Relaxed structures: LaHg2Tl

One point defect at a time was put into LaHg2Tl: Tl-on-La antisite; La-on-Hg antisite; Tl vacancy. The perfect cell has 32 atoms. Its lattice was held, and the atoms relaxed.

LaHg2Tl (Fm-3m), relaxed in r2SCAN (VASP):
{"group": "Fm-3m", "cell": {"a": 7.536}, "sites": [["Hg", "8c", 0.25, 0.25, 0.25], ["La", "4b", 0, 0, 0.5], ["Tl", "4a", 0, 0, 0]]}

A neutral Tl-on-La antisite in LaHg2Tl (Fm-3m), 32-atom cell, relaxed in r2SCAN (VASP):
{"group": "Fm-3m", "cell": {"a": 15.072}, "sites": [["Hg", "32f", 0.1218, 0.1218, 0.1218], ["Hg", "32f", 0.1253, 0.1253, 0.3747], ["La", "4b", 0, 0, 0.5], ["La", "24d", 0, 0.25, 0.25], ["Tl", "4a", 0, 0, 0], ["Tl", "8c", 0.25, 0.25, 0.25], ["Tl", "24e", 0, 0, 0.2504]]}

A neutral Tl-on-La antisite in LaHg2Tl (Fm-3m), 32-atom cell, relaxed in PBEsol (Quantum ESPRESSO):
{"group": "Fm-3m", "cell": {"a": 14.845}, "sites": [["Hg", "32f", 0.1214, 0.1214, 0.1214], ["Hg", "32f", 0.1253, 0.1253, 0.3747], ["La", "4b", 0, 0, 0.5], ["La", "24d", 0, 0.25, 0.25], ["Tl", "4a", 0, 0, 0], ["Tl", "8c", 0.25, 0.25, 0.25], ["Tl", "24e", 0, 0, 0.2508]]}

A neutral La-on-Hg antisite in LaHg2Tl (Fm-3m), 32-atom cell, relaxed in r2SCAN (VASP):
{"group": "F-43m", "cell": {"a": 15.072}, "sites": [["Hg", "4a", 0, 0, 0], ["Hg", "4b", 0, 0, 0.5], ["Hg", "4c", 0.25, 0.25, 0.25], ["Hg", "24f", 0, 0, 0.2535], ["Hg", "24g", 0.0087, 0.25, 0.75], ["La", "4d", 0.25, 0.25, 0.75], ["La", "16e", 0.1164, 0.1164, 0.8836], ["La", "16e", 0.1275, 0.1275, 0.3725], ["Tl", "16e", 0.1224, 0.1224, 0.6224], ["Tl", "16e", 0.1269, 0.1269, 0.1269]]}

A neutral La-on-Hg antisite in LaHg2Tl (Fm-3m), 32-atom cell, relaxed in PBEsol (Quantum ESPRESSO):
{"group": "F-43m", "cell": {"a": 14.845}, "sites": [["Hg", "4a", 0, 0, 0], ["Hg", "4b", 0, 0, 0.5], ["Hg", "4c", 0.25, 0.25, 0.25], ["Hg", "24f", 0, 0, 0.253], ["Hg", "24g", 0.0075, 0.25, 0.75], ["La", "4d", 0.25, 0.25, 0.75], ["La", "16e", 0.1178, 0.1178, 0.8822], ["La", "16e", 0.1271, 0.1271, 0.3729], ["Tl", "16e", 0.1223, 0.1223, 0.6223], ["Tl", "16e", 0.1264, 0.1264, 0.1264]]}

A neutral Tl vacancy in LaHg2Tl (Fm-3m), 32-atom cell, relaxed in r2SCAN (VASP):
{"group": "Fm-3m", "cell": {"a": 15.072}, "sites": [["Hg", "32f", 0.1136, 0.1136, 0.1136], ["Hg", "32f", 0.1275, 0.1275, 0.3725], ["La", "8c", 0.25, 0.25, 0.25], ["La", "24e", 0, 0, 0.257], ["Tl", "4b", 0, 0, 0.5], ["Tl", "24d", 0, 0.25, 0.25]]}

A neutral Tl vacancy in LaHg2Tl (Fm-3m), 32-atom cell, relaxed in PBEsol (Quantum ESPRESSO):
{"group": "Fm-3m", "cell": {"a": 14.845}, "sites": [["Hg", "32f", 0.1141, 0.1141, 0.1141], ["Hg", "32f", 0.1273, 0.1273, 0.3727], ["La", "8c", 0.25, 0.25, 0.25], ["La", "24e", 0, 0, 0.2567], ["Tl", "4b", 0, 0, 0.5], ["Tl", "24d", 0, 0.25, 0.25]]}
